Computed properties of Hf3WTi2N6 (C2/m)

Hf3WTi2N6 was modelled from Hf3ZrTi2N6 (C2/m; itself made from TiN by substitution) by replacing Zr by W.

How was it computed?
VASP relaxed the cell in r2SCAN, with PBE PAW potentials (N, Ti_sv, Hf_pv, W_sv), a 520 eV cutoff, Gaussian smearing of 0.1 eV. A copy was also relaxed with the machine-learned potential PET-OMAD-S.

Computing times, on virtual CPUs of a shared Intel Xeon server
Method | k-points | One run
r2SCAN (VASP) | 8×8×5 | 3.6 min on 6 CPUs
LAK (VASP) | 8×8×5 | 8.9 min on 4 CPUs
PET-OMAD-S | n/a | under 1 s on 1 CPU
One run is the wall time to compute the 12-atom cell from scratch, at fixed geometry with those k-points, plus any analysis of its bands, orbitals and charges, which differs between methods.

A machine-learned potential finds that this structure, once disturbed, distorts and gains at least 10 meV per atom. The density of states is a broadened average over interpolated bands, and can be 20% or more from the value at the Fermi level itself.

What does the calculation predict?
Property | r2SCAN | PET-OMAD-S
Formation energy (eV/atom) | −1.639 | −1.610
Volume per atom (Å³) | 10.68 | 10.50
Bulk modulus (GPa) | n/a | 282
Density of states within 0.4 eV of E_F (states/eV per atom) | 0.41 | n/a

It has no band gap in r2SCAN, and the states at the Fermi level are mainly Ti d and W d.

What is known of its stability?
At 0 K, PET-OMAD-S finds it unstable, with imaginary vibration at the zone centre (down to 93i cm⁻¹).

Where are the atoms?
Monoclinic, C2/m (No. 12), with a = 9.847 Å, b = 4.403 Å, c = 6.231 Å, β = 108.4°
N 2d (0, 1/2, 1/2), 4i (0.171, 0, 0.342), 4i (0.828, 0, 0.172), 2b (0, 1/2, 0)
Ti 4i (0.657, 0, 0.328)
W 2a (0, 0, 0)
Hf 4i (0.330, 0, 0.166), 2c (0, 0, 1/2)